Computed properties of CoGe2I6 (C2/m)

This crystal was modelled from MgPb2I6 (C2/m) by replacing Mg by Co, then replacing Pb by Ge.

r2SCAN+rVV10: meta-GGA DFT (our DFT code), gave the structure
HSE06: hybrid DFT (our DFT code), at the r2SCAN+rVV10 geometry
rVV10: plane-wave DFT (our DFT code), relaxed for itself

Computing times, on virtual CPUs of a shared AMD EPYC server
Method | k-points | One run
r2SCAN+rVV10 (our DFT code) | 5×5×2 | 1.7 min on 2 CPUs
rVV10 (our DFT code) | 5×5×2 | 1.7 min on 1 CPU
r2SCAN (our DFT code) | 5×5×2 | 1.9 min on 1 CPU
SCAN+rVV10 (VASP) | 5×5×2 | not given
HSE06 (our DFT code) | 3×3×1 | 66 s on 2 CPUs
PBEsol+DMFT (w2dynamics) | 8×8×4 | not given
One run is the wall time to compute the 9-atom cell from scratch, at fixed geometry with those k-points, plus any analysis of its bands, orbitals and charges, which differs between methods. DMFT's k-points and times are for primitive cells, which can have fewer atoms, and one run covers its bands and all the iterations of its loop.

Spin-orbit coupling is left out of the properties listed below, though the crystal holds I. The formation energy's elemental references include the I2 molecule. Bulk CoGe2I6 was computed with parallel spins. At its relaxed geometry under rVV10, the lower of two antiparallel starts ends within 15 meV per magnetic atom, so the true order is left open. A review of the runs doubts the band gap from SCAN+rVV10 (VASP), as the run may have ended in a false, metastable or unconverged electronic or spin state.

Property | r2SCAN+rVV10 | HSE06 | rVV10
Band gap (eV) | 0.62 | 1.96 | 0.15
Formation energy (eV/atom) | −0.550 | n/a | −0.585
Spin moment per atom (μB) | 0.33 | 0.33 | 0.33
Volume per atom (Å³) | 34.11 | n/a | 34.82
Bulk modulus (GPa) | n/a | n/a | 20
Harmonic-mean electron mass (m_e) | 4.650 | n/a | n/a

In r2SCAN+rVV10 the conduction edge is mainly Co d. The hybrid M08-SO in the program VASP has no result, as it failed a test of convergence. Dynamical mean-field theory (PBEsol+DMFT in w2dynamics; U = 8.1 eV and J = 0.88 eV on Co d; a static U of 3 eV on I p) describes the paramagnet at 600 K. Such results depend on U and J, and a gap is typically 0.6 eV off. The paramagnet is an insulator, whose states are 16% Co d just below the gap and 0% just above. It has a gap of about 2.6 eV and unscreened d moments of up to 2.9 μB.

At 0 K, r2SCAN+rVV10 finds no imaginary vibration at the zone centre.

Monoclinic, C2/m (No. 12), with a = 15.483 Å, b = 4.146 Å, c = 9.965 Å, β = 106.3°
Co 2a (0, 0, 0)
I 4i (0.0232, 0, 0.289), 4i (0.3086, 0, 0.357), 4i (0.6279, 0, 0.024)
Ge 4i (0.6667, 0, 0.331)

Co has 6 I at 2.80 to 2.83 Å; Ge has 6 I at 2.94 to 3.03 Å.